Crystal record: V4Au (I4/m)

V4Au was modelled from Ta4Au (I4/m) by replacing Ta by V.

Structure relaxed by r2SCAN in our DFT code. Also run on that structure: RPA@r2SCAN (VASP). Relaxed separately: the hybrid HSE06 (our DFT code) and PBEsol (our DFT code).

Computing times, on virtual CPUs of a shared AMD EPYC server
Method | k-points | One run
r2SCAN (our DFT code) | 12×12×12 | 88 s on 1 CPU
PBEsol (our DFT code) | 12×12×12 | 72 s on 1 CPU
r2SCAN+SOC (our DFT code) | 12×12×12 | 2.1 min on 2 CPUs
HSE06 (our DFT code) | 10×10×10 | 83 s on 8 CPUs
RPA@r2SCAN (VASP) | n/a | not given
PBEsol+DMFT (w2dynamics) | 12×12×12 | not given
One run is the wall time to compute the 5-atom cell from scratch, at fixed geometry with those k-points, plus any analysis of its bands, orbitals and charges, which differs between methods. The RPA's time for a cell covers about twenty starts of its program, on the primitive cell and several k-meshes, which count as one run. DMFT's k-points and times are for primitive cells, which can have fewer atoms, and one run covers its bands and all the iterations of its loop.

The RPA's numerical error is about 5 meV per atom in a crystal with a clear gap and 15 in one without, or at times three times that, so it doesn't resolve smaller differences. HSE06 tends to make a metal's bands too wide and its moments too large, so a GGA is often nearer to measurement. The density of states is a broadened average over interpolated bands, and can be 20% or more from the value at the Fermi level itself.

The crystal is tetragonal (I4/m). Its primitive cell in extended XYZ format, in Å:
5
Lattice="1.5746 0 -4.7055 1.5746 0 4.7055 -1.5746 -4.7055 0" pbc="T T T"
V 0 -2.716 0.988
V 1.575 -1.989 -0.988
V 0 -3.717 -1.989
V 1.575 -0.988 1.989
Au 0 0 0

Property | Method and value
Formation energy (eV/atom) | r2SCAN gives −0.066, HSE06 gives −0.075, PBEsol gives −0.061, RPA@r2SCAN gives −0.058
Volume per atom (Å³) | r2SCAN gives 13.95, HSE06 gives 13.79, PBEsol gives 13.66
Bulk modulus (GPa) | PBEsol gives 201
Density of states at E_F (states/eV per atom) | r2SCAN gives 1.02, HSE06 gives 0.67, PBEsol gives 1.10
Shear modulus (GPa) | PBEsol gives 70
Debye temperature from elasticity (K) | PBEsol gives 375
Highest phonon at Γ (cm⁻¹) | r2SCAN gives 279, HSE06 gives 285, PBEsol gives 276

It has no band gap in r2SCAN, and the states at the Fermi level are mainly V d. It has none in HSE06 either. Dynamical mean-field theory (PBEsol+DMFT in w2dynamics; U = 4.9 eV and J = 0.64 eV on V d) describes the paramagnet at 600 K. Such results depend on U and J. The paramagnet is a Fermi liquid. It has a mass enhancement of 1.3 and no large unscreened d moment.

At 0 K, r2SCAN finds no imaginary vibration at the zone centre.